Monoclinic CsRbGe2I6 from first principles

The starting structure is that of RbGeCl3 (P2_1/m), with Cl replaced by I and half of the Rb replaced by Cs in one ordered arrangement.

Structure relaxed by PBEsol in the program VASP. Also run on that structure: the hybrid PBE0 (VASP). Relaxed separately: the machine-learned potential PET-MAD-S 1.6.

Computing times, on virtual CPUs of a shared Intel Xeon server
Method | k-points | One run
PBEsol (VASP) | 4×3×3 | not given
r2SCAN (GPAW) | 4×3×3 | 4.5 min on 2 CPUs
PBE0 (VASP) | 2×2×2 | not given
PET-MAD-S 1.6 | n/a | under 1 s on 1 CPU
One run is the wall time to compute the 10-atom cell from scratch, at fixed geometry with those k-points, plus any analysis of its bands, orbitals and charges, which differs between methods.

The PBE0 k-mesh misses a band edge, which was reached by a step of 0.15 eV along the PBEsol bands. Spin-orbit coupling is left out of the properties listed below, though the crystal holds I. The formation energy's elemental references include the I2 molecule.

Property | PBEsol | PBE0 | PET-MAD-S 1.6
Band gap (eV) | 2.04 | 3.52 | n/a
Formation energy (eV/atom) | −0.970 | n/a | −1.041
Volume per atom (Å³) | 41.75 | n/a | 44.54
Bulk modulus (GPa) | 9 | n/a | 8
Harmonic-mean electron mass (m_e) | 0.521 | n/a | n/a

In PBEsol the gap is indirect; the valence edge is mainly I p. Local-orbital LDA in the program SIESTA disagrees on the volume per atom, giving 38.26 Å³. LDA in the program GPAW disagrees on the volume per atom, giving 38.40 Å³.

At 0 K, PBEsol finds a vibration that is very soft or unstable.

data_CsRbGe2I6
_symmetry_space_group_name_H-M 'Pm'
_symmetry_Int_Tables_number 6
_cell_length_a 6.648
_cell_length_b 8.266
_cell_length_c 8.123
_cell_angle_alpha 90
_cell_angle_beta 110.7
_cell_angle_gamma 90
loop_
_atom_site_label
_atom_site_fract_x
_atom_site_fract_y
_atom_site_fract_z
Ge1 0.9975 0 0.0445
Ge2 0.0015 0.5 0.9543
Rb1 0.7205 0.5 0.3231
I1 0.6577 0 0.1495
I2 0.3528 0.5 0.8626
I3 0.7978 0.2427 0.7184
I4 0.1991 0.2612 0.2752
Cs1 0.2762 0 0.6787